Computed properties of Fe4CoNiPt2 (Pmmm)

This crystal was built from Fe2CoCu (Pmmm; itself made from NiFe by substitution) by replacing Cu by Pt, then making a 1 + 1 superlattice of Co and Ni (001) planes ({100} on the underlying tetragonal axes).

VASP relaxed the cell in PBEsol, with PBE PAW potentials (Fe, Co, Ni, Pt), a 450 eV cutoff, Gaussian smearing of 0.1 eV. That geometry also served for all-electron LDA (FLEUR). A copy was also relaxed with the machine-learned potential SevenNet-l3i5.

Computing times, on virtual CPUs of a shared server
Method | k-points | One run
PBEsol (VASP) | 13×10×4 | not given
LDA (FLEUR) | 13×10×4 | 16 min on 8 CPUs
SevenNet-l3i5 | n/a | 1.1 s on 1 CPU
One run is the wall time to compute the 8-atom cell from scratch, at fixed geometry with those k-points, plus any analysis of its bands, orbitals and charges, which differs between methods.

Bulk Fe4CoNiPt2 (1 + 1 superlattice) was computed with parallel spins. At its relaxed geometry under PBEsol, one antiparallel start ends within 15 meV per magnetic atom, so the true order is left open.

The crystal is orthorhombic (Pmmm). Its primitive cell in JSON:
{"lattice_angstrom": [[2.6213, 0.0, 0.0], [0.0, 3.5776, 0.0], [0.0, 0.0, 10.3779]], "species": ["Fe", "Fe", "Fe", "Fe", "Ni", "Co", "Pt", "Pt"], "fractional": [[0.0, 0.0, 0.3843], [0.0, 0.0, 0.8824], [0.0, 0.0, 0.1176], [0.0, 0.0, 0.6157], [0.5, 0.5, 0.0], [0.5, 0.5, 0.5], [0.5, 0.5, 0.2495], [0.5, 0.5, 0.7505]]}

At 0 K, SevenNet-l3i5 finds no imaginary vibration in a supercell of 64 atoms.

Formation energy (eV/atom): PBEsol gives −0.090, SevenNet-l3i5 gives −0.211
Spin moment per atom (μB): PBEsol gives 1.70, LDA gives 1.59
Volume per atom (Å³): PBEsol gives 12.17, SevenNet-l3i5 gives 12.82
Bulk modulus (GPa): SevenNet-l3i5 gives 185

It has no band gap in PBEsol. In Quantum ESPRESSO, PBEsol converged to another spin state.